Magnetic moments of Sr3Co2Au6Sn3 (C2/m)

The starting structure is that of Sr3Au8Sn3 (C2/m), with the Au on one of its sites replaced by Co.

Method
VASP relaxed the atoms and the lattice in PBE, with PBE PAW potentials (Co, Sr_sv, Sn_d, Au), a 520 eV cutoff, Gaussian smearing of 0.1 eV and 6×6×6 k-points along the computed cell's own vectors. The spins are collinear and spin–orbit coupling is left out, so no moment has an orbital part. An atom's moment is the part within a sphere round it, so the atoms' moments needn't add up to the cell's. In a test, such moments on V to Ni lay typically 0.2 to 0.4 μB from measured ordered moments. In a test, a search of spin orders like the one below ended with antiparallel spins for three in four known antiferromagnets, and with parallel ones for seven in eight ferromagnets.

Computing times, on virtual CPUs of a shared Intel Xeon server
Method | k-points | Work | Runs | Total CPU time
PBE (VASP) | 6×6×6 | 1 cell of 14 atoms, relaxed | 8 | 49 h
A total includes any relaxation, mostly from another method's geometry, and further runs for band edges, spin states, other properties or references, whose cells and meshes can differ.

The PBE formation energy is against the pure elements, each relaxed by the same method, and has no fitted corrections. In a test on known compounds, such values lay typically 0.05 eV per atom from measured enthalpies, and over 0.18 in one case of ten. It doesn't show whether the crystal is stable against other compounds.

Structure
The crystal is monoclinic (C2/m). Its 14-atom cell in POSCAR format:
Sr3Co2Au6Sn3
1.0
0 -4.4216 0
-9.3183 2.2108 0.0046
-3.3783 2.2108 -7.9597
Co Sr Sn Au
2 3 3 6
Direct
0.0895 0.3529 0.826
0.9105 0.6471 0.174
0.3063 0.3656 0.2469
0.6937 0.6344 0.7531
0 0 0
0 0.5 0.5
0.6822 0.0323 0.3322
0.3178 0.9677 0.6678
0.8682 0.1658 0.5705
0.1318 0.8342 0.4295
0.5105 0.7095 0.3115
0.4895 0.2905 0.6885
0.3559 0.7287 0.9832
0.6441 0.2713 0.0168

Spin moments in μB, in the same order of atoms:
PBE: 1.42 1.42 −0.02 −0.02 −0.02 −0.02 −0.01 −0.01 0.00 0.00 0.00 0.00 0.01 0.01

Results
Net spin moment of the 14-atom cell: PBE gives 2.56 μB
Formation energy: PBE gives −0.349 eV/atom
Volume: PBE gives 23.43 Å³ per atom

In PBE the state given has parallel spins, and no gap or one of under 0.1 eV. Its spins started with sizes of 2.5 μB on Co. The crystal was first relaxed from a start with parallel spins, and two other patterns of signs were then tried at that geometry. The first state is the one given. The nearest other had antiparallel spins that cancel, and lay 4 meV per atom of Co above it. So small a difference leaves the true order open. The relaxation kept the symmetry of the atoms and their starting spins. Any distortions of under 0.02 Å were then averaged out.